Relaxed structures: SnSi2Ge3

Biaxial strain was applied to SnSi2Ge3 in the (001) plane. Positive strain is tensile. The atoms and the rest of the lattice relaxed, so that the only stress is the imposed one.

SnSi2Ge3 (I-4m2), -3% biaxial strain in the (001) plane, relaxed in PBE (Quantum ESPRESSO):
{"group": "I-4m2", "cell": {"a": 3.97, "c": 17.803}, "sites": [["Ge", "2d", 0, 0.5, 0.75], ["Ge", "4f", 0, 0.5, 0.0944], ["Si", "4e", 0, 0, 0.3285], ["Sn", "2a", 0, 0, 0]]}

SnSi2Ge3 (I-4m2), -1.5% biaxial strain in the (001) plane, relaxed in PBE (Quantum ESPRESSO):
{"group": "I-4m2", "cell": {"a": 4.032, "c": 17.614}, "sites": [["Ge", "2d", 0, 0.5, 0.75], ["Ge", "4f", 0, 0.5, 0.0944], ["Si", "4e", 0, 0, 0.3284], ["Sn", "2a", 0, 0, 0]]}

SnSi2Ge3 (I-4m2), +1.5% biaxial strain in the (001) plane, relaxed in PBE (Quantum ESPRESSO):
{"group": "I-4m2", "cell": {"a": 4.155, "c": 17.229}, "sites": [["Ge", "2d", 0, 0.5, 0.75], ["Ge", "4f", 0, 0.5, 0.0943], ["Si", "4e", 0, 0, 0.3283], ["Sn", "2a", 0, 0, 0]]}

SnSi2Ge3 (I-4m2), +3% biaxial strain in the (001) plane, relaxed in PBE (Quantum ESPRESSO):
{"group": "I-4m2", "cell": {"a": 4.216, "c": 17.03}, "sites": [["Ge", "2d", 0, 0.5, 0.75], ["Ge", "4f", 0, 0.5, 0.0943], ["Si", "4e", 0, 0, 0.3283], ["Sn", "2a", 0, 0, 0]]}

SnSi2Ge3 (I-4m2), +3% biaxial strain in the (001) plane, other dimensions held, relaxed in PBE (Quantum ESPRESSO):
{"group": "I-4m2", "cell": {"a": 4.216, "c": 17.422}, "sites": [["Ge", "2d", 0, 0.5, 0.75], ["Ge", "4f", 0, 0.5, 0.0941], ["Si", "4e", 0, 0, 0.3284], ["Sn", "2a", 0, 0, 0]]}
